Computed properties of In5P2As2Sb (R3m)

The starting structure is that of InAs (F-43m), with 1/5 of the As replaced by Sb and 2/5 of the As replaced by P in one ordered arrangement.

Method
VASP relaxed the cell in LDA, with PBE PAW potentials (P, As, In_d, Sb), a 450 eV cutoff, Gaussian smearing of 0.02 eV. A copy was also relaxed with the machine-learned potential MACE-MPA-0+D3(BJ).

Computing times, on virtual CPUs of a shared server
Method | k-points | One run
LDA (VASP) | 6×6×6 | 4.1 min on 1 CPU
r2SCAN (VASP) | 6×6×6 | 11 min on 6 CPUs
MACE-MPA-0+D3(BJ) | n/a | under 1 s on 1 CPU
One run is the wall time to compute the 10-atom cell from scratch, at fixed geometry with those k-points, plus any analysis of its bands, orbitals and charges, which differs between methods.

The formation energy's elemental references include orthorhombic P.

Structure
{"space_group": "R3m (No. 160, hexagonal axes)", "abc_angstrom": [4.268, 4.268, 52.436], "angles": [90, 90, 120], "sites": [["P", "3a", 0, 0, 0.9969], ["P", "3a", 0, 0, 0.2009], ["As", "3a", 0, 0, 0.5992], ["As", "3a", 0, 0, 0.8032], ["In", "3a", 0, 0, 0.6491], ["In", "3a", 0, 0, 0.2493], ["In", "3a", 0, 0, 0.8531], ["In", "3a", 0, 0, 0.4532], ["In", "3a", 0, 0, 0.0449], ["Sb", "3a", 0, 0, 0.4001]]}

Properties
Property | LDA | MACE-MPA-0+D3(BJ)
Formation energy (eV/atom) | −0.153 | −0.128
Volume per atom (Å³) | 27.58 | 28.63
Bulk modulus (GPa) | n/a | 58

It has no band gap in LDA.

Stability
At 0 K, MACE-MPA-0+D3(BJ) finds no imaginary vibration in a supercell of 40 atoms.